Relaxed structures: ScN

Biaxial strain was applied to ScN in the (001) plane. Positive strain is tensile. The atoms and the rest of the lattice relaxed, so that the only stress is the imposed one.

ScN (Fm-3m), -3% biaxial strain in the (001) plane, relaxed in PBE (Quantum ESPRESSO):
{"group": "I4/mmm", "cell": {"a": 3.094, "c": 4.589}, "sites": [["N", "2b", 0, 0, 0.5], ["Sc", "2a", 0, 0, 0]]}

ScN (Fm-3m), -1.5% biaxial strain in the (001) plane, relaxed in PBE (Quantum ESPRESSO):
{"group": "I4/mmm", "cell": {"a": 3.142, "c": 4.548}, "sites": [["N", "2b", 0, 0, 0.5], ["Sc", "2a", 0, 0, 0]]}

ScN (Fm-3m), +1.5% biaxial strain in the (001) plane, relaxed in PBE (Quantum ESPRESSO):
{"group": "I4/mmm", "cell": {"a": 3.237, "c": 4.475}, "sites": [["N", "2b", 0, 0, 0.5], ["Sc", "2a", 0, 0, 0]]}

ScN (Fm-3m), +3% biaxial strain in the (001) plane, relaxed in PBE (Quantum ESPRESSO):
{"group": "I4/mmm", "cell": {"a": 3.285, "c": 4.441}, "sites": [["N", "2b", 0, 0, 0.5], ["Sc", "2a", 0, 0, 0]]}

ScN (Fm-3m), +3% biaxial strain in the (001) plane, other dimensions held, relaxed in PBE (Quantum ESPRESSO):
{"group": "I4/mmm", "cell": {"a": 3.285, "c": 4.51}, "sites": [["N", "2b", 0, 0, 0.5], ["Sc", "2a", 0, 0, 0]]}
